Relaxed structures: Ag3In

In Ag3In, every In atom was replaced by Ga, Sn or Sb. Each began in the structure of Ag3In, and the atoms and the lattice relaxed within its symmetry.

Ag3In (P-3m1), relaxed in PBEsol (our DFT code):
{"group": "P-3m1", "cell": {"a": 2.992, "c": 9.391}, "sites": [["Ag", "1a", 0, 0, 0], ["Ag", "2d", "1/3", "2/3", 0.2417], ["In", "1b", 0, 0, 0.5]]}

Ag3In (P-3m1), relaxed in optB86b-vdW (VASP):
{"group": "P-3m1", "cell": {"a": 3.02, "c": 9.51}, "sites": [["Ag", "1a", 0, 0, 0], ["Ag", "2d", "1/3", "2/3", 0.2405], ["In", "1b", 0, 0, 0.5]]}

Ag3Ga (P-3m1), relaxed in PBEsol (our DFT code):
{"group": "P-3m1", "cell": {"a": 2.897, "c": 9.103}, "sites": [["Ag", "1a", 0, 0, 0], ["Ag", "2d", "1/3", "2/3", 0.2565], ["Ga", "1b", 0, 0, 0.5]]}

Ag3Ga (P-3m1), relaxed in optB86b-vdW (VASP):
{"group": "P-3m1", "cell": {"a": 2.92, "c": 9.223}, "sites": [["Ag", "1a", 0, 0, 0], ["Ag", "2d", "1/3", "2/3", 0.2553], ["Ga", "1b", 0, 0, 0.5]]}

Ag3Ga (P-3m1), relaxed in LDA (CP2K):
{"group": "P-3m1", "cell": {"a": 2.879, "c": 9.018}, "sites": [["Ag", "1a", 0, 0, 0], ["Ag", "2d", "1/3", "2/3", 0.2571], ["Ga", "1b", 0, 0, 0.5]]}

Ag3Sn (P-3m1), relaxed in PBEsol (our DFT code):
{"group": "P-3m1", "cell": {"a": 3.072, "c": 9.197}, "sites": [["Ag", "1a", 0, 0, 0], ["Ag", "2d", "1/3", "2/3", 0.2389], ["Sn", "1b", 0, 0, 0.5]]}

Ag3Sn (P-3m1), relaxed in optB86b-vdW (VASP):
{"group": "P-3m1", "cell": {"a": 3.103, "c": 9.297}, "sites": [["Ag", "1a", 0, 0, 0], ["Ag", "2d", "1/3", "2/3", 0.238], ["Sn", "1b", 0, 0, 0.5]]}

Ag3Sn (P-3m1), relaxed in LDA (CP2K):
{"group": "P-3m1", "cell": {"a": 3.036, "c": 9.176}, "sites": [["Ag", "1a", 0, 0, 0], ["Ag", "2d", "1/3", "2/3", 0.2384], ["Sn", "1b", 0, 0, 0.5]]}

Ag3Sb (P-3m1), relaxed in PBEsol (our DFT code):
{"group": "P-3m1", "cell": {"a": 3.085, "c": 9.276}, "sites": [["Ag", "1a", 0, 0, 0], ["Ag", "2d", "1/3", "2/3", 0.2358], ["Sb", "1b", 0, 0, 0.5]]}

Ag3Sb (P-3m1), relaxed in optB86b-vdW (VASP):
{"group": "P-3m1", "cell": {"a": 3.118, "c": 9.381}, "sites": [["Ag", "1a", 0, 0, 0], ["Ag", "2d", "1/3", "2/3", 0.2347], ["Sb", "1b", 0, 0, 0.5]]}

Ag3Sb (P-3m1), relaxed in r2SCAN (our DFT code):
{"group": "P-3m1", "cell": {"a": 3.123, "c": 9.434}, "sites": [["Ag", "1a", 0, 0, 0], ["Ag", "2d", "1/3", "2/3", 0.2336], ["Sb", "1b", 0, 0, 0.5]]}

Ag3Sb (P-3m1), relaxed in LDA (CP2K):
{"group": "P-3m1", "cell": {"a": 3.069, "c": 9.224}, "sites": [["Ag", "1a", 0, 0, 0], ["Ag", "2d", "1/3", "2/3", 0.2345], ["Sb", "1b", 0, 0, 0.5]]}
